WRu2PtAl2 (I4/mmm)

This crystal was built from WIr3Al2 (P4/mmm) by replacing Ir by Ru, then replacing 33.3% of the Ru by Pt in an ordered pattern.

Method
We optimised the atoms and lattice with plane-wave r2SCAN, keeping the symmetry. For comparison we relaxed it with PBEsol and the machine-learned potential MACE-MPA-0.

Computing times, on virtual CPUs of a shared AMD EPYC server
Method | k-points | One run
r2SCAN | 7×7×7 | 74 s on 1 CPU
PBEsol | 7×7×7 | 50 s on 1 CPU
r2SCAN+SOC | 7×7×7 | 79 s on 2 CPUs
MACE-MPA-0 | n/a | under 1 s on 1 CPU
One run is the wall time to compute the 12-atom cell from scratch, at fixed geometry with those k-points, plus any analysis of its bands, orbitals and charges, which differs between methods.

The density of states is a broadened average over interpolated bands, and can be 20% or more from the value at the Fermi level itself.

Structure
data_WRu2PtAl2
_symmetry_space_group_name_H-M 'I4/mmm'
_symmetry_Int_Tables_number 139
_cell_length_a 4.089
_cell_length_b 4.089
_cell_length_c 19.934
_cell_angle_alpha 90
_cell_angle_beta 90
_cell_angle_gamma 90
loop_
_atom_site_label
_atom_site_fract_x
_atom_site_fract_y
_atom_site_fract_z
Al1 0 0.5 0.0748
W1 0 0.5 0.25
Ru1 0 0 0.5
Ru2 0 0 0
Ru3 0 0 0.3405
Pt1 0 0 0.1541

Stability
At 0 K, r2SCAN finds no imaginary vibration at the zone centre.

Properties
Formation energy (eV/atom): r2SCAN gives −0.623, PBEsol gives −0.571, MACE-MPA-0 gives −0.582
Volume per atom (Å³): r2SCAN gives 13.89, PBEsol gives 13.77, MACE-MPA-0 gives 14.21
Bulk modulus (GPa): PBEsol gives 253, MACE-MPA-0 gives 239
Density of states within 0.4 eV of E_F (states/eV per atom): r2SCAN gives 0.40, PBEsol gives 0.43
Shear modulus (GPa): PBEsol gives 141, MACE-MPA-0 gives 125
Debye temperature from elasticity (K): PBEsol gives 460, MACE-MPA-0 gives 435

It has no band gap in r2SCAN, and the states at the Fermi level are mainly Ru d and W d.